Relaxed structures: MgV2O6

Biaxial strain was applied to MgV2O6 in the (010) plane. Positive strain is tensile. Indices refer to the conventional cell of the ordered crystal (C2/m). The atoms and the rest of the lattice relaxed, so that the only stress is the imposed one.

MgV2O6 (C2/m), relaxed in r2SCANh:
{"group": "C2/m", "cell": {"a": 9.671, "b": 3.486, "c": 6.924, "beta": 99.87}, "sites": [["Mg", "2a", 0, 0, 0], ["O", "4i", 0.0984, 0, 0.7653], ["O", "4i", 0.1235, 0.5, 0.1183], ["O", "4i", 0.2311, 0, 0.3917], ["V", "4i", 0.2472, 0, 0.6884]]}

MgV2O6 (C2/m), -0.8% biaxial strain in the (010) plane, relaxed in HSE06:
{"group": "C2/m", "cell": {"a": 9.88, "b": 3.508, "c": 6.877, "beta": 98.38}, "sites": [["Mg", "2a", 0, 0, 0], ["O", "4i", 0.1139, 0.5, 0.1306], ["O", "4i", 0.1143, 0, 0.7814], ["O", "4i", 0.2281, 0, 0.393], ["V", "4i", 0.2452, 0.5, 0.3112]]}

MgV2O6 (C2/m), -0.8% biaxial strain in the (010) plane, relaxed in PBEsol:
{"group": "C2/m", "cell": {"a": 9.805, "b": 3.474, "c": 6.936, "beta": 98.24}, "sites": [["Mg", "2a", 0, 0, 0], ["O", "4i", 0.1074, 0, 0.774], ["O", "4i", 0.1177, 0.5, 0.1219], ["O", "4i", 0.2225, 0, 0.3927], ["V", "4i", 0.246, 0.5, 0.3104]]}

MgV2O6 (C2/m), -0.8% biaxial strain in the (010) plane, relaxed in r2SCAN:
{"group": "C2/m", "cell": {"a": 9.68, "b": 3.458, "c": 6.962, "beta": 97.99}, "sites": [["Mg", "2a", 0, 0, 0], ["O", "4i", 0.1022, 0, 0.7675], ["O", "4i", 0.1219, 0.5, 0.1166], ["O", "4i", 0.2192, 0, 0.3917], ["V", "4i", 0.2469, 0.5, 0.3095]]}

MgV2O6 (C2/m), -0.8% biaxial strain in the (010) plane, relaxed in r2SCANh:
{"group": "C2/m", "cell": {"a": 9.587, "b": 3.502, "c": 6.864, "beta": 100.04}, "sites": [["Mg", "2a", 0, 0, 0], ["O", "4i", 0.0928, 0, 0.7601], ["O", "4i", 0.1266, 0.5, 0.1151], ["O", "4i", 0.2342, 0, 0.3912], ["V", "4i", 0.2446, 0, 0.6875]]}

MgV2O6 (C2/m), -1.6% biaxial strain in the (010) plane, relaxed in HSE06:
{"group": "C2/m", "cell": {"a": 9.8, "b": 3.518, "c": 6.821, "beta": 98.38}, "sites": [["Mg", "2a", 0, 0, 0], ["O", "4i", 0.1085, 0, 0.7747], ["O", "4i", 0.1177, 0.5, 0.1259], ["O", "4i", 0.2288, 0, 0.3919], ["V", "4i", 0.2473, 0.5, 0.3117]]}

MgV2O6 (C2/m), -1.6% biaxial strain in the (010) plane, relaxed in PBEsol:
{"group": "C2/m", "cell": {"a": 9.726, "b": 3.484, "c": 6.88, "beta": 98.24}, "sites": [["Mg", "2a", 0, 0, 0], ["O", "4i", 0.1021, 0, 0.7682], ["O", "4i", 0.1211, 0.5, 0.1176], ["O", "4i", 0.2234, 0, 0.3916], ["V", "4i", 0.248, 0.5, 0.3107]]}

MgV2O6 (C2/m), -1.6% biaxial strain in the (010) plane, relaxed in r2SCAN:
{"group": "P-1", "cell": {"a": 3.472, "b": 5.105, "c": 6.906, "alpha": 82.49, "beta": 90.0, "gamma": 70.13}, "sites": [["Mg", "1a", 0, 0, 0], ["O", "2i", 0.0976, 0.8049, 0.763], ["O", "2i", 0.221, 0.5581, 0.3908], ["O", "2i", 0.3753, 0.2491, 0.8865], ["V", "2i", 0.2512, 0.4976, 0.69]]}

MgV2O6 (C2/m), -1.6% biaxial strain in the (010) plane, relaxed in r2SCANh:
{"group": "C2/m", "cell": {"a": 9.509, "b": 3.514, "c": 6.809, "beta": 100.04}, "sites": [["Mg", "2a", 0, 0, 0], ["O", "4i", 0.0883, 0, 0.7556], ["O", "4i", 0.1291, 0.5, 0.1123], ["O", "4i", 0.236, 0, 0.3906], ["V", "4i", 0.2428, 0, 0.6869]]}

MgV2O6 (C2/m), -2.4% biaxial strain in the (010) plane, relaxed in HSE06:
{"group": "C2/m", "cell": {"a": 9.72, "b": 3.528, "c": 6.766, "beta": 98.38}, "sites": [["Mg", "2a", 0, 0, 0], ["O", "4i", 0.1028, 0, 0.7682], ["O", "4i", 0.1213, 0.5, 0.1213], ["O", "4i", 0.2298, 0, 0.3908], ["V", "4i", 0.2494, 0.5, 0.3121]]}

MgV2O6 (C2/m), -2.4% biaxial strain in the (010) plane, relaxed in PBEsol:
{"group": "C2/m", "cell": {"a": 9.647, "b": 3.495, "c": 6.824, "beta": 98.24}, "sites": [["Mg", "2a", 0, 0, 0], ["O", "4i", 0.097, 0, 0.7627], ["O", "4i", 0.1243, 0.5, 0.1137], ["O", "4i", 0.2248, 0, 0.3905], ["V", "4i", 0.2499, 0.5, 0.311]]}

MgV2O6 (C2/m), -2.4% biaxial strain in the (010) plane, relaxed in r2SCAN:
{"group": "C2/m", "cell": {"a": 9.524, "b": 3.487, "c": 6.85, "beta": 97.99}, "sites": [["Mg", "2a", 0, 0, 0], ["O", "4i", 0.093, 0, 0.7585], ["O", "4i", 0.1271, 0.5, 0.1107], ["O", "4i", 0.2231, 0, 0.3899], ["V", "4i", 0.2493, 0, 0.6895]]}

MgV2O6 (C2/m), -2.4% biaxial strain in the (010) plane, relaxed in r2SCANh:
{"group": "C2/m", "cell": {"a": 9.432, "b": 3.526, "c": 6.753, "beta": 100.04}, "sites": [["Mg", "2a", 0, 0, 0], ["O", "4i", 0.0839, 0, 0.7513], ["O", "4i", 0.1313, 0.5, 0.1095], ["O", "4i", 0.2379, 0, 0.3901], ["V", "4i", 0.2411, 0, 0.6863]]}

MgV2O6 (C2/m), -2.4% biaxial strain in the (010) plane, other dimensions held, relaxed in HSE06:
{"group": "C2/m", "cell": {"a": 9.72, "b": 3.495, "c": 6.766, "beta": 98.38}, "sites": [["Mg", "2a", 0, 0, 0], ["O", "4i", 0.1019, 0, 0.7666], ["O", "4i", 0.1226, 0.5, 0.1179], ["O", "4i", 0.2265, 0, 0.3906], ["V", "4i", 0.2493, 0.5, 0.3108]]}

MgV2O6 (C2/m), -2.4% biaxial strain in the (010) plane, other dimensions held, relaxed in PBEsol:
{"group": "C2/m", "cell": {"a": 9.647, "b": 3.465, "c": 6.824, "beta": 98.24}, "sites": [["Mg", "2a", 0, 0, 0], ["O", "4i", 0.0964, 0, 0.7614], ["O", "4i", 0.1254, 0.5, 0.1107], ["O", "4i", 0.2215, 0, 0.3903], ["V", "4i", 0.2497, 0.5, 0.3098]]}

MgV2O6 (C2/m), -2.4% biaxial strain in the (010) plane, other dimensions held, relaxed in r2SCAN:
{"group": "C2/m", "cell": {"a": 9.524, "b": 3.443, "c": 6.85, "beta": 97.99}, "sites": [["Mg", "2a", 0, 0, 0], ["O", "4i", 0.0927, 0, 0.7572], ["O", "4i", 0.1283, 0.5, 0.1068], ["O", "4i", 0.2183, 0, 0.3895], ["V", "4i", 0.2499, 0, 0.6913]]}

MgV2O6 (C2/m), -2.4% biaxial strain in the (010) plane, other dimensions held, relaxed in r2SCANh:
{"group": "C2/m", "cell": {"a": 9.432, "b": 3.489, "c": 6.753, "beta": 100.04}, "sites": [["Mg", "2a", 0, 0, 0], ["O", "4i", 0.0837, 0, 0.7503], ["O", "4i", 0.1322, 0.5, 0.1062], ["O", "4i", 0.2339, 0, 0.3893], ["V", "4i", 0.2415, 0, 0.688]]}
